Monoclinic NbMoSn2S8 from first principles

NbMoSn2S8 was built from HfMoSn2S8 (C2/m; itself made from SnS2 by substitution) by replacing Hf by Nb.

Method
r2SCAN: meta-GGA DFT (VASP), gave the structure
PBEsol: plane-wave DFT (GPAW), relaxed for itself
MACE-MPA-0: machine-learned potential, relaxed for itself

Computing times, on virtual CPUs of a shared AMD EPYC server
Method | k-points | One run
r2SCAN (VASP) | 6×6×6 | not given
r2SCAN (GPAW) | 6×6×6 | 13 min on 8 CPUs
PBEsol (GPAW) | 6×6×6 | 4.7 min on 8 CPUs
MACE-MPA-0 | n/a | under 1 s on 1 CPU
One run is the wall time to compute the 12-atom cell from scratch, at fixed geometry with those k-points, plus any analysis of its bands, orbitals and charges, which differs between methods.

A machine-learned potential finds that this structure, once disturbed, distorts and gains at least 8 meV per atom. The formation energy's elemental references include the S8 molecule. The density of states is a broadened average over interpolated bands, and can be 20% or more from the value at the Fermi level itself. The k-mesh alone can make changes of about 3% in the density of states, so its trend here is hardly resolved.

Structure
The crystal is monoclinic (C2/m). Its primitive cell in POSCAR format:
NbMoSn2S8
1.0
3.5233 -6.4292 0.047
7.3313 0.0252 0.047
-3.2553 1.9206 5.7594
S Mo Sn Nb
8 1 2 1
Direct
0.2267 0.2267 0.7343
0.231 0.231 0.2143
0.7686 0.2402 0.2597
0.2402 0.7686 0.2597
0.7733 0.7733 0.2657
0.769 0.769 0.7857
0.2314 0.7598 0.7403
0.7598 0.2314 0.7403
0 0 0.5
0.5 0 0.5
0 0.5 0.5
0 0 0

Stability
At 0 K, MACE-MPA-0 finds it unstable, with imaginary vibration at the zone centre (down to 106i cm⁻¹).

Properties
Method | Formation energy (eV/atom) | Volume per atom (Å³) | Bulk modulus (GPa) | Density of states within 0.4 eV of E_F (states/eV per atom)
r2SCAN | −0.644 | 22.78 | n/a | 0.43
PBEsol | −0.595 | 22.00 | n/a | 0.46
MACE-MPA-0 | −0.548 | 22.43 | 38 | n/a

It has no band gap in r2SCAN, and the states at the Fermi level are mainly Mo d and S p. The hybrid HSE06 in the program VASP has no result, as it failed a test of convergence.